Relaxed structures: Th2AlH4

In Th2AlH4, every Al atom was replaced by Ga or In. Each began in the structure of Th2AlH4, and the atoms and the lattice relaxed within its symmetry.

Th2AlH4 (I4/mcm), relaxed in r2SCAN+SOC:
{"group": "I4/mcm", "cell": {"a": 7.637, "c": 6.494}, "sites": [["Al", "4a", 0, 0, 0.25], ["H", "16l", 0.1292, 0.3708, 0.1502], ["Th", "8h", 0.1645, 0.3355, 0.5]]}

Th2GaH4 (I4/mcm), relaxed in PBEsol:
{"group": "I4/mcm", "cell": {"a": 7.461, "c": 6.47}, "sites": [["Ga", "4a", 0, 0, 0.25], ["H", "16l", 0.1272, 0.3728, 0.1498], ["Th", "8h", 0.1655, 0.3345, 0.5]]}

Th2GaH4 (I4/mcm), relaxed in r2SCAN+SOC:
{"group": "I4/mcm", "cell": {"a": 7.547, "c": 6.519}, "sites": [["Ga", "4a", 0, 0, 0.25], ["H", "16l", 0.1274, 0.3726, 0.151], ["Th", "8h", 0.1657, 0.3343, 0.5]]}

Th2InH4 (I4/mcm), relaxed in PBEsol:
{"group": "I4/mcm", "cell": {"a": 7.67, "c": 6.516}, "sites": [["H", "16l", 0.1297, 0.3703, 0.1485], ["In", "4a", 0, 0, 0.25], ["Th", "8h", 0.1605, 0.3395, 0.5]]}

Th2InH4 (I4/mcm), relaxed in r2SCAN+SOC:
{"group": "I4/mcm", "cell": {"a": 7.768, "c": 6.565}, "sites": [["H", "16l", 0.129, 0.371, 0.1503], ["In", "4a", 0, 0, 0.25], ["Th", "8h", 0.1607, 0.3393, 0.5]]}

Th2InH4 (I4/mcm), held on the lattice of Th2AlH4, relaxed in r2SCAN:
{"group": "I4/mcm", "cell": {"a": 7.645, "c": 6.502}, "sites": [["H", "16l", 0.1296, 0.3704, 0.1499], ["In", "4a", 0, 0, 0.25], ["Th", "8h", 0.161, 0.339, 0.5]]}

Th2InH4 (I4/mcm), held on the lattice of Th2AlH4, relaxed in PBEsol:
{"group": "I4/mcm", "cell": {"a": 7.552, "c": 6.451}, "sites": [["H", "16l", 0.1301, 0.3699, 0.1486], ["In", "4a", 0, 0, 0.25], ["Th", "8h", 0.1609, 0.3391, 0.5]]}

Th2InH4 (I4/mcm), held on the lattice of Th2AlH4, relaxed in r2SCAN+SOC:
{"group": "I4/mcm", "cell": {"a": 7.637, "c": 6.493}, "sites": [["H", "16l", 0.1295, 0.3705, 0.15], ["In", "4a", 0, 0, 0.25], ["Th", "8h", 0.1611, 0.3389, 0.5]]}
